Computed properties of Hg2SnS3 (P-3m1)

Hg2SnS3 was derived from Cd2SnS3 (P-3m1; itself made from CdS by substitution) by replacing Cd by Hg.

Our DFT code relaxed the cell in PBEsol, with our DFT code's soft PAW datasets, plane waves to 420 eV, Gaussian smearing of 0.1 eV. A copy was also relaxed with the machine-learned potential PET-OMat-S and r2SCAN (our DFT code).

Computing times, on virtual CPUs of a shared Intel Xeon (Granite Rapids) server
Method | k-points | One run
PBEsol (our DFT code) | 11×11×4 | 40 s on 1 CPU
r2SCAN (our DFT code) | 11×11×4 | 26 s on 1 CPU
HSE06 (VASP) | 6×6×2 | not given
PET-OMat-S | n/a | under 1 s on 1 CPU
One run is the wall time to compute the 6-atom cell from scratch, at fixed geometry with those k-points, plus any analysis of its bands, orbitals and charges, which differs between methods.

A machine-learned potential finds that this structure, once disturbed, distorts and gains at least 88 meV per atom. The formation energy's elemental references include the S8 molecule. The density of states is a broadened average over interpolated bands, and can be 20% or more from the value at the Fermi level itself.

data_Hg2SnS3
_symmetry_space_group_name_H-M 'P-3m1'
_symmetry_Int_Tables_number 164
_cell_length_a 3.935
_cell_length_b 3.935
_cell_length_c 9.459
_cell_angle_alpha 90
_cell_angle_beta 90
_cell_angle_gamma 120
loop_
_atom_site_label
_atom_site_fract_x
_atom_site_fract_y
_atom_site_fract_z
S1 0 0 0.5
S2 0.3333 0.6667 0.1689
Hg1 0.6667 0.3333 0.3406
Sn1 0 0 0

At 0 K, PBEsol finds no imaginary vibration at the zone centre, though r2SCAN finds it unstable, with imaginary vibration at the zone centre (down to 39i cm⁻¹).

Property | Method and value
Formation energy (eV/atom) | PBEsol gives −0.246, PET-OMat-S gives −0.130, r2SCAN gives −0.231
Volume per atom (Å³) | PBEsol gives 21.14, PET-OMat-S gives 22.54, r2SCAN gives 21.89
Bulk modulus (GPa) | PBEsol gives 75, PET-OMat-S gives 60
Density of states at E_F (states/eV per atom) | PBEsol gives 0.21, r2SCAN gives 0.21

It has no band gap in PBEsol, and the states at the Fermi level are mainly S p and Sn s. Local-orbital PBEsol in the program SIESTA disagrees on the formation energy, giving −0.407 eV/atom.